K5Co2S4Br (I4mm)

K5Co2S4Br was built from Na5Co2S4Br (I4mm) by replacing Na by K.

Method
Structure relaxed by PBEsol in the program VASP. Also run on that structure: the hybrid HSE06 (VASP). Relaxed separately: the machine-learned potential PET-OMat-S.

Computing times, on virtual CPUs of a shared Intel Xeon server
Method | k-points | One run
PBEsol (VASP) | 6×6×6 | not given
HSE06 (VASP) | 3×3×3 | not given
PET-OMat-S | n/a | under 1 s on 1 CPU
PBEsol+DMFT (w2dynamics) | 6×6×6 | 15 min on 8 CPUs
One run is the wall time to compute the 12-atom cell from scratch, at fixed geometry with those k-points, plus any analysis of its bands, orbitals and charges, which differs between methods. DMFT's k-points and times are for primitive cells, which can have fewer atoms, and one run covers its bands and all the iterations of its loop.

The formation energy's elemental references include the Br2 molecule and the S8 molecule. Bulk K5Co2S4Br was computed with one antiparallel order, which can lower its symmetry. At its relaxed geometry under PBEsol, the parallel order ends about 90 meV per magnetic atom higher, and no other order was tried.

Structure
The crystal is tetragonal (I4mm). Its primitive cell in POSCAR format:
K5Co2S4Br
1.0
-4.94 4.94 3.1792
4.94 -4.94 3.1792
4.94 4.94 -3.1792
K S Co Br
5 4 2 1
Direct
0.9971 0.9971 0
0.8475 0.8475 0.4284
0.4191 0.8475 0
0.4191 0.4191 0.5716
0.8475 0.4191 0
0.2799 0.9459 0.334
0.9459 0.2799 0.334
0.6119 0.9459 0.666
0.9459 0.6119 0.666
0.6959 0.1959 0.5
0.1958 0.6958 0.5
0.4805 0.4805 0

Stability
At 0 K, PET-OMat-S finds no imaginary vibration at the zone centre.

Properties
Property | Method and value
Band gap (eV) | PBEsol gives 0.41, HSE06 gives 3.63
Formation energy (eV/atom) | PBEsol gives −0.919, PET-OMat-S gives −0.923
Volume per atom (Å³) | PBEsol gives 25.86, PET-OMat-S gives 27.77
Bulk modulus (GPa) | PET-OMat-S gives 26
Harmonic-mean hole mass (m_e) | PBEsol gives 2.01

In PBEsol the gap is indirect; the valence edge is mainly Co d; the conduction edge is mainly Co d. Dynamical mean-field theory (PBEsol+DMFT in w2dynamics; U = 8.1 eV and J = 0.88 eV on Co d; a static U of 3 eV on Br p and 3 eV on S p) describes the paramagnet at 600 K. Such results depend on U and J, and a gap is typically 0.6 eV off. The paramagnet is an insulator, whose states are 55% Co d just below the gap and 64% just above. It has a gap of about 2.2 eV and unscreened d moments of up to 2.8 μB.